Crystal record: BaCaFeH6 (F-43m)

The starting structure is that of Ca2RuH6 (Fm-3m), with Ru replaced by Fe and half of the Ca replaced by Ba in one ordered arrangement.

Method
VASP relaxed the cell in PBEsol, with PBE PAW potentials (H, Ca_sv, Fe, Ba_sv), a 520 eV cutoff, Gaussian smearing of 0.02 eV. That geometry also served for G0W0@PBE (VASP).

Computing times, on virtual CPUs of a shared server
Method | k-points | One run
PBEsol (VASP) | 6×6×6 | not given
r2SCAN (GPAW) | 6×6×6 | 2.8 min on 2 CPUs
HSE06 (Quantum ESPRESSO) | 3×3×3 | not given
G0W0@PBE (VASP) | 3×3×3 | not given
One run is the wall time to compute the 9-atom cell from scratch, at fixed geometry with those k-points, plus any analysis of its bands, orbitals and charges, which differs between methods.

The G0W0@PBE k-mesh misses a band edge, which was reached by a step of 0.36 eV along the PBEsol bands. The properties listed below are for a state with no moment on Fe.

Structure
The crystal is cubic (F-43m). Its primitive cell in JSON:
{"lattice_angstrom": [[0.0, 3.7187, 3.7187], [3.7187, 0.0, 3.7187], [3.7187, 3.7187, 0.0]], "species": ["H", "H", "H", "H", "H", "H", "Ca", "Fe", "Ba"], "fractional": [[0.2158, 0.7842, 0.2158], [0.2158, 0.2158, 0.7842], [0.7842, 0.2158, 0.2158], [0.7842, 0.2158, 0.7842], [0.7842, 0.7842, 0.2158], [0.2158, 0.7842, 0.7842], [0.25, 0.25, 0.25], [0.0, 0.0, 0.0], [0.75, 0.75, 0.75]]}

Properties
Property | Method and value
Band gap (eV) | PBEsol gives 1.12, G0W0@PBE gives 2.20
Formation energy (eV/atom) | PBEsol gives −0.515
Volume per atom (Å³) | PBEsol gives 11.43

In PBEsol the gap is indirect; the valence edge is mainly Fe d. The hybrid HSE06 in the program Quantum ESPRESSO disagrees on the band gap, giving 3.17 eV.

Stability
At 0 K, PBEsol finds no imaginary vibration at the zone centre, though the machine-learned potential SevenNet-0 finds it unstable, with imaginary vibration at the zone centre (down to 78i cm⁻¹).